Orthorhombic Ag3AuAl4O8 from first principles

Ag3AuAl4O8 was derived from AgAlO2 (P63/mmc) by replacing 25% of the Ag by Au in an ordered pattern.

We optimised the atoms and lattice with plane-wave r2SCAN in VASP, keeping the symmetry. We then ran the hybrid HSE06 (VASP) on the result. For comparison we relaxed it with PBEsol (VASP).

Computing times, on virtual CPUs of a shared Intel Xeon server
Method | k-points | One run
r2SCAN (VASP) | 8×8×8 | 2.5 min on 8 CPUs
PBEsol (VASP) | 8×8×8 | 5.3 min on 2 CPUs
revTPSS (VASP) | 8×8×8 | 16 min on 2 CPUs
HLE17 (VASP) | 8×8×8 | 11 min on 2 CPUs
HSE06 (VASP) | 5×5×5 | 48 min on 16 CPUs
One run is the wall time to compute the 16-atom cell from scratch, at fixed geometry with those k-points, plus any analysis of its bands, orbitals and charges, which differs between methods.

data_Ag3AuAl4O8
_symmetry_space_group_name_H-M 'Imm2'
_symmetry_Int_Tables_number 44
_cell_length_a 2.885
_cell_length_b 24.501
_cell_length_c 4.994
_cell_angle_alpha 90
_cell_angle_beta 90
_cell_angle_gamma 90
loop_
_atom_site_label
_atom_site_fract_x
_atom_site_fract_y
_atom_site_fract_z
O1 0 0.4149 0.6661
O2 0 0.0874 0.6673
O3 0 0.3356 0.3359
O4 0 0.1634 0.3309
Al1 0 0.3751 0.0022
Al2 0 0.1252 0.9979
Au1 0.5 0 0.1661
Ag1 0 0 0.6664
Ag2 0 0.2496 0.3334

Al has 6 O at 1.89 to 1.94 Å.

Property | r2SCAN | HSE06 | PBEsol
Band gap (eV) | 1.16 | 1.91 | 0.90
Formation energy (eV/atom) | −2.217 | n/a | −2.048
Volume per atom (Å³) | 11.03 | n/a | 10.98
Harmonic-mean electron mass (m_e) | 0.586 | n/a | 0.580
Harmonic-mean hole mass (m_e) | 0.53 | n/a | 0.50

In r2SCAN the gap is indirect; the valence edge is mainly Au d.

At 0 K, the machine-learned potential SevenNet-l3i5 finds no imaginary vibration in a supercell of 64 atoms. Its r2SCAN energy of mixing from AgAlO2 and AuAlO2 in the P63/mmc structure is −9 meV/atom.